Relaxed structures: Mg2H2O3

In Mg2H2O3, one O atom in 12 (6-fold site) was replaced by N, F or P. All runs used one cell of 28 atoms, in which the atoms and the lattice relaxed.

N substituting for O (6-fold site) in Mg2H2O3 (P-3m1), 1 in 12, spin-polarized, relaxed in r2SCAN+D3(BJ) (VASP):
{"group": "P-3m1", "cell": {"a": 6.143, "c": 7.182}, "sites": [["H", "2d", "1/3", "2/3", 0.4473], ["H", "6i", 0.1637, 0.3273, 0.5556], ["Mg", "2d", "1/3", "2/3", 0.8317], ["Mg", "6i", 0.1701, 0.3401, 0.165], ["N", "1a", 0, 0, 0], ["O", "2d", "1/3", "2/3", 0.3135], ["O", "3e", 0, 0.5, 0], ["O", "6i", 0.1657, 0.3315, 0.6895]]}

N substituting for O (6-fold site) in Mg2H2O3 (P-3m1), 1 in 12, spin-polarized, relaxed in rev-vdW-DF2 (VASP):
{"group": "P-3m1", "cell": {"a": 6.214, "c": 7.316}, "sites": [["H", "2d", "1/3", "2/3", 0.4425], ["H", "6i", 0.1635, 0.3269, 0.5601], ["Mg", "2d", "1/3", "2/3", 0.8331], ["Mg", "6i", 0.1699, 0.3398, 0.1632], ["N", "1a", 0, 0, 0], ["O", "2d", "1/3", "2/3", 0.3096], ["O", "3e", 0, 0.5, 0], ["O", "6i", 0.1658, 0.3316, 0.693]]}

F substituting for O (6-fold site) in Mg2H2O3 (P-3m1), 1 in 12, spin-polarized, relaxed in r2SCAN+D3(BJ) (VASP):
{"group": "P-3m1", "cell": {"a": 6.128, "c": 8.796}, "sites": [["F", "1a", 0, 0, 0], ["H", "2d", "1/3", "2/3", 0.3729], ["H", "6i", 0.1585, 0.3169, 0.6426], ["Mg", "2d", "1/3", "2/3", 0.8588], ["Mg", "6i", 0.174, 0.3481, 0.1463], ["O", "2d", "1/3", "2/3", 0.263], ["O", "3e", 0, 0.5, 0], ["O", "6i", 0.1638, 0.3277, 0.7526]]}

F substituting for O (6-fold site) in Mg2H2O3 (P-3m1), 1 in 12, spin-polarized, relaxed in rev-vdW-DF2 (VASP):
{"group": "P-3m1", "cell": {"a": 6.198, "c": 8.989}, "sites": [["F", "1a", 0, 0, 0], ["H", "2d", "1/3", "2/3", 0.3682], ["H", "6i", 0.16, 0.32, 0.6471], ["Mg", "2d", "1/3", "2/3", 0.8611], ["Mg", "6i", 0.174, 0.3481, 0.145], ["O", "2d", "1/3", "2/3", 0.2594], ["O", "3e", 0, 0.5, 0], ["O", "6i", 0.164, 0.328, 0.756]]}

P substituting for O (6-fold site) in Mg2H2O3 (P-3m1), 1 in 12, spin-polarized, relaxed in r2SCAN+D3(BJ) (VASP):
{"group": "P-3m1", "cell": {"a": 6.268, "c": 7.526}, "sites": [["H", "2d", "1/3", "2/3", 0.4501], ["H", "6i", 0.176, 0.3519, 0.5563], ["Mg", "2d", "1/3", "2/3", 0.8429], ["Mg", "6i", 0.174, 0.3479, 0.1879], ["O", "2d", "1/3", "2/3", 0.3219], ["O", "3e", 0, 0.5, 0], ["O", "6i", 0.1724, 0.3448, 0.6841], ["P", "1a", 0, 0, 0]]}

P substituting for O (6-fold site) in Mg2H2O3 (P-3m1), 1 in 12, spin-polarized, relaxed in rev-vdW-DF2 (VASP) (doubtful):
{"group": "P-3m1", "cell": {"a": 6.335, "c": 7.674}, "sites": [["H", "2d", "1/3", "2/3", 0.4446], ["H", "6i", 0.1767, 0.3534, 0.5613], ["Mg", "2d", "1/3", "2/3", 0.8447], ["Mg", "6i", 0.1737, 0.3473, 0.1861], ["O", "2d", "1/3", "2/3", 0.3175], ["O", "3e", 0, 0.5, 0], ["O", "6i", 0.1723, 0.3445, 0.6881], ["P", "1a", 0, 0, 0]]}
